Relaxed structures: CoPdSi4

A uniaxial stress strained CoPdSi4 along [0001]. Positive strain is tensile. Indices refer to the conventional cell of the ordered crystal (R-3m). On the cubic axes of the simpler crystal in which Co and Pd aren't told apart, [0001] is of the type <111>. The atoms and the rest of the lattice relaxed, so that the only stress is the imposed one.

CoPdSi4 (R-3m), relaxed in AM05 (SIESTA):
{"group": "R-3m", "cell": {"a": 3.848, "c": 39.362}, "sites": [["Co", "6c", 0, 0, 0.1274], ["Pd", "6c", 0, 0, 0.3775], ["Si", "6c", 0, 0, 0.0708], ["Si", "6c", 0, 0, 0.186], ["Si", "6c", 0, 0, 0.3142], ["Si", "6c", 0, 0, 0.4434]]}

CoPdSi4 (R-3m), -1% uniaxial strain along [0001], relaxed in r2SCAN (VASP):
{"group": "R-3m", "cell": {"a": 3.857, "c": 39.214}, "sites": [["Co", "6c", 0, 0, 0.1275], ["Pd", "6c", 0, 0, 0.3775], ["Si", "6c", 0, 0, 0.071], ["Si", "6c", 0, 0, 0.1861], ["Si", "6c", 0, 0, 0.3143], ["Si", "6c", 0, 0, 0.4436]]}

CoPdSi4 (R-3m), -1% uniaxial strain along [0001], relaxed in PBEsol (VASP):
{"group": "R-3m", "cell": {"a": 3.866, "c": 38.918}, "sites": [["Co", "6c", 0, 0, 0.1274], ["Pd", "6c", 0, 0, 0.3774], ["Si", "6c", 0, 0, 0.0703], ["Si", "6c", 0, 0, 0.1864], ["Si", "6c", 0, 0, 0.3137], ["Si", "6c", 0, 0, 0.4435]]}

CoPdSi4 (R-3m), -1% uniaxial strain along [0001], relaxed in AM05 (SIESTA):
{"group": "R-3m", "cell": {"a": 3.862, "c": 38.981}, "sites": [["Co", "6c", 0, 0, 0.1274], ["Pd", "6c", 0, 0, 0.3774], ["Si", "6c", 0, 0, 0.0703], ["Si", "6c", 0, 0, 0.1863], ["Si", "6c", 0, 0, 0.3138], ["Si", "6c", 0, 0, 0.4435]]}

CoPdSi4 (R-3m), -2% uniaxial strain along [0001], relaxed in r2SCAN (VASP):
{"group": "R-3m", "cell": {"a": 3.872, "c": 38.818}, "sites": [["Co", "6c", 0, 0, 0.1274], ["Pd", "6c", 0, 0, 0.3775], ["Si", "6c", 0, 0, 0.0705], ["Si", "6c", 0, 0, 0.1864], ["Si", "6c", 0, 0, 0.3137], ["Si", "6c", 0, 0, 0.4437]]}

CoPdSi4 (R-3m), -2% uniaxial strain along [0001], relaxed in PBEsol (VASP):
{"group": "R-3m", "cell": {"a": 3.88, "c": 38.525}, "sites": [["Co", "6c", 0, 0, 0.1273], ["Pd", "6c", 0, 0, 0.3773], ["Si", "6c", 0, 0, 0.0698], ["Si", "6c", 0, 0, 0.1867], ["Si", "6c", 0, 0, 0.3132], ["Si", "6c", 0, 0, 0.4437]]}

CoPdSi4 (R-3m), -2% uniaxial strain along [0001], relaxed in AM05 (SIESTA):
{"group": "R-3m", "cell": {"a": 3.876, "c": 38.587}, "sites": [["Co", "6c", 0, 0, 0.1273], ["Pd", "6c", 0, 0, 0.3774], ["Si", "6c", 0, 0, 0.0698], ["Si", "6c", 0, 0, 0.1867], ["Si", "6c", 0, 0, 0.3133], ["Si", "6c", 0, 0, 0.4436]]}

CoPdSi4 (R-3m), -3% uniaxial strain along [0001], relaxed in r2SCAN (VASP):
{"group": "R-3m", "cell": {"a": 3.887, "c": 38.422}, "sites": [["Co", "6c", 0, 0, 0.1274], ["Pd", "6c", 0, 0, 0.3774], ["Si", "6c", 0, 0, 0.0699], ["Si", "6c", 0, 0, 0.1869], ["Si", "6c", 0, 0, 0.3131], ["Si", "6c", 0, 0, 0.4438]]}

CoPdSi4 (R-3m), -3% uniaxial strain along [0001], relaxed in PBEsol (VASP):
{"group": "R-3m", "cell": {"a": 3.895, "c": 38.132}, "sites": [["Co", "6c", 0, 0, 0.1272], ["Pd", "6c", 0, 0, 0.3772], ["Si", "6c", 0, 0, 0.0692], ["Si", "6c", 0, 0, 0.1871], ["Si", "6c", 0, 0, 0.3126], ["Si", "6c", 0, 0, 0.4438]]}

CoPdSi4 (R-3m), -3% uniaxial strain along [0001], relaxed in AM05 (SIESTA):
{"group": "R-3m", "cell": {"a": 3.891, "c": 38.193}, "sites": [["Co", "6c", 0, 0, 0.1272], ["Pd", "6c", 0, 0, 0.3773], ["Si", "6c", 0, 0, 0.0692], ["Si", "6c", 0, 0, 0.187], ["Si", "6c", 0, 0, 0.3128], ["Si", "6c", 0, 0, 0.4437]]}

CoPdSi4 (R-3m), -3% uniaxial strain along [0001], other dimensions held, relaxed in r2SCAN (VASP):
{"group": "R-3m", "cell": {"a": 3.842, "c": 38.422}, "sites": [["Co", "6c", 0, 0, 0.1274], ["Pd", "6c", 0, 0, 0.3775], ["Si", "6c", 0, 0, 0.0703], ["Si", "6c", 0, 0, 0.1866], ["Si", "6c", 0, 0, 0.3137], ["Si", "6c", 0, 0, 0.4437]]}

CoPdSi4 (R-3m), -3% uniaxial strain along [0001], other dimensions held, relaxed in PBEsol (VASP):
{"group": "R-3m", "cell": {"a": 3.851, "c": 38.132}, "sites": [["Co", "6c", 0, 0, 0.1273], ["Pd", "6c", 0, 0, 0.3774], ["Si", "6c", 0, 0, 0.0697], ["Si", "6c", 0, 0, 0.1869], ["Si", "6c", 0, 0, 0.3131], ["Si", "6c", 0, 0, 0.4437]]}

CoPdSi4 (R-3m), -3% uniaxial strain along [0001], other dimensions held, relaxed in AM05 (SIESTA):
{"group": "R-3m", "cell": {"a": 3.848, "c": 38.193}, "sites": [["Co", "6c", 0, 0, 0.1273], ["Pd", "6c", 0, 0, 0.3774], ["Si", "6c", 0, 0, 0.0696], ["Si", "6c", 0, 0, 0.1868], ["Si", "6c", 0, 0, 0.3132], ["Si", "6c", 0, 0, 0.4436]]}
